Relaxed structures: NaMnO2

In NaMnO2 at 4.5 GPa, every Mn atom was replaced by Cr, In or Sb. Each began in the structure of NaMnO2, and the atoms and the lattice relaxed at 4.5 GPa within its symmetry.

NaCrO2 (C2/m), at 4.5 GPa, spin-polarized, relaxed in PBE (VASP):
{"group": "C2/m", "cell": {"a": 5.076, "b": 2.991, "c": 5.579, "beta": 108.16}, "sites": [["Cr", "2a", 0, 0, 0], ["Na", "2d", 0, 0.5, 0.5], ["O", "4i", 0.2322, 0.5, 0.2012]]}

NaInO2 (R-3m), at 4.5 GPa, relaxed in PBE (VASP):
{"group": "R-3m", "cell": {"a": 3.248, "c": 16.236}, "sites": [["In", "3a", 0, 0, 0], ["Na", "3b", 0, 0, 0.5], ["O", "6c", 0, 0, 0.2604]]}

NaSbO2 (R-3m), at 4.5 GPa, relaxed in PBE (VASP):
{"group": "R-3m", "cell": {"a": 3.408, "c": 16.589}, "sites": [["Na", "3b", 0, 0, 0.5], ["O", "6c", 0, 0, 0.2555], ["Sb", "3a", 0, 0, 0]]}
